Relaxed structures: BaClBr

In BaClBr, every Cl atom was replaced by F or I. Each began in the structure of BaClBr, and the atoms and the lattice relaxed within its symmetry.

BaClBr (Pnma), relaxed in r2SCAN (our DFT code):
{"group": "Pnma", "cell": {"a": 8.044, "b": 4.983, "c": 10.101}, "sites": [["Ba", "4c", 0.2295, 0.25, 0.9013], ["Br", "4c", 0.1409, 0.25, 0.5869], ["Cl", "4c", 0.0052, 0.25, 0.1533]]}

BaClBr (Pnma), relaxed in AM05 (VASP):
{"group": "Pnma", "cell": {"a": 8.038, "b": 4.995, "c": 10.208}, "sites": [["Ba", "4c", 0.2289, 0.25, 0.9115], ["Br", "4c", 0.1373, 0.25, 0.597], ["Cl", "4c", 0.0101, 0.75, 0.8568]]}

BaClBr (Pnma), relaxed in MS0 (VASP):
{"group": "Pnma", "cell": {"a": 8.087, "b": 5.021, "c": 10.21}, "sites": [["Ba", "4c", 0.2291, 0.25, 0.9069], ["Br", "4c", 0.139, 0.25, 0.5929], ["Cl", "4c", 0.0029, 0.75, 0.852]]}

BaClBr (Pnma), relaxed in r2SCAN+D3(BJ) (our DFT code):
{"group": "Pnma", "cell": {"a": 7.966, "b": 4.938, "c": 9.987}, "sites": [["Ba", "4c", 0.2298, 0.25, 0.8968], ["Br", "4c", 0.1423, 0.25, 0.5824], ["Cl", "4c", 0.0119, 0.25, 0.1583]]}

BaClBr (Pnma), relaxed in rev-vdW-DF2 (CP2K):
{"group": "Pnma", "cell": {"a": 8.013, "b": 4.975, "c": 10.067}, "sites": [["Ba", "4c", 0.2297, 0.25, 0.8952], ["Br", "4c", 0.1432, 0.25, 0.5809], ["Cl", "4c", 0.0156, 0.25, 0.1611]]}

BaFBr (Pnma), relaxed in r2SCAN (our DFT code):
{"group": "Pnma", "cell": {"a": 7.614, "b": 4.548, "c": 10.927}, "sites": [["Ba", "4c", 0.2032, 0.25, 0.9316], ["Br", "4c", 0.1308, 0.25, 0.6327], ["F", "4c", 0.0523, 0.75, 0.9161]]}

BaFBr (Pnma), relaxed in PBEsol (our DFT code):
{"group": "Pnma", "cell": {"a": 7.638, "b": 4.497, "c": 10.662}, "sites": [["Ba", "4c", 0.2057, 0.25, 0.9363], ["Br", "4c", 0.1241, 0.25, 0.6348], ["F", "4c", 0.0567, 0.75, 0.9179]]}

BaFBr (Pnma), relaxed in AM05 (VASP):
{"group": "Pnma", "cell": {"a": 7.768, "b": 4.54, "c": 10.725}, "sites": [["Ba", "4c", 0.206, 0.25, 0.9403], ["Br", "4c", 0.1192, 0.25, 0.6376], ["F", "4c", 0.0614, 0.75, 0.9224]]}

BaFBr (Pnma), relaxed in MS0 (VASP):
{"group": "Pnma", "cell": {"a": 7.728, "b": 4.549, "c": 10.872}, "sites": [["Ba", "4c", 0.2044, 0.25, 0.9357], ["Br", "4c", 0.1243, 0.25, 0.6361], ["F", "4c", 0.0574, 0.75, 0.9198]]}

BaFBr (Pnma), relaxed in r2SCAN+D3(BJ) (our DFT code):
{"group": "Pnma", "cell": {"a": 7.491, "b": 4.525, "c": 10.918}, "sites": [["Ba", "4c", 0.2023, 0.25, 0.9281], ["Br", "4c", 0.1354, 0.25, 0.6306], ["F", "4c", 0.048, 0.75, 0.9124]]}

BaFBr (Pnma), relaxed in HSE06 (our DFT code):
{"group": "Pnma", "cell": {"a": 7.824, "b": 4.568, "c": 10.796}, "sites": [["Ba", "4c", 0.206, 0.25, 0.9409], ["Br", "4c", 0.1183, 0.25, 0.6386], ["F", "4c", 0.0624, 0.75, 0.9233]]}

BaIBr (Pnma), relaxed in r2SCAN (our DFT code):
{"group": "Pnma", "cell": {"a": 8.784, "b": 5.109, "c": 10.146}, "sites": [["Ba", "4c", 0.2291, 0.75, 0.3756], ["Br", "4c", 0.1436, 0.25, 0.5662], ["I", "4c", 0.0283, 0.25, 0.1695]]}

BaIBr (Pnma), relaxed in PBEsol (our DFT code):
{"group": "Pnma", "cell": {"a": 8.597, "b": 5.008, "c": 9.956}, "sites": [["Ba", "4c", 0.2298, 0.75, 0.3748], ["Br", "4c", 0.1439, 0.25, 0.5662], ["I", "4c", 0.0287, 0.25, 0.1691]]}

BaIBr (Pnma), relaxed in AM05 (VASP):
{"group": "Pnma", "cell": {"a": 8.699, "b": 5.066, "c": 10.044}, "sites": [["Ba", "4c", 0.2291, 0.75, 0.376], ["Br", "4c", 0.1436, 0.25, 0.5666], ["I", "4c", 0.0284, 0.25, 0.1688]]}

BaIBr (Pnma), relaxed in MS0 (VASP):
{"group": "Pnma", "cell": {"a": 8.831, "b": 5.137, "c": 10.175}, "sites": [["Ba", "4c", 0.2288, 0.75, 0.3764], ["Br", "4c", 0.1435, 0.25, 0.5668], ["I", "4c", 0.0285, 0.25, 0.1688]]}

BaIBr (Pnma), relaxed in r2SCAN+D3(BJ) (our DFT code):
{"group": "Pnma", "cell": {"a": 8.715, "b": 5.069, "c": 10.091}, "sites": [["Ba", "4c", 0.2297, 0.75, 0.375], ["Br", "4c", 0.1438, 0.25, 0.566], ["I", "4c", 0.0282, 0.25, 0.1695]]}

BaIBr (Pnma), relaxed in HSE06 (our DFT code):
{"group": "Pnma", "cell": {"a": 8.785, "b": 5.115, "c": 10.13}, "sites": [["Ba", "4c", 0.2291, 0.75, 0.3765], ["Br", "4c", 0.1436, 0.25, 0.5668], ["I", "4c", 0.0282, 0.25, 0.169]]}

BaIBr (Pnma), relaxed in rev-vdW-DF2 (CP2K):
{"group": "Pnma", "cell": {"a": 8.767, "b": 5.106, "c": 10.204}, "sites": [["Ba", "4c", 0.2336, 0.75, 0.3753], ["Br", "4c", 0.1422, 0.25, 0.566], ["I", "4c", 0.0307, 0.25, 0.1696]]}
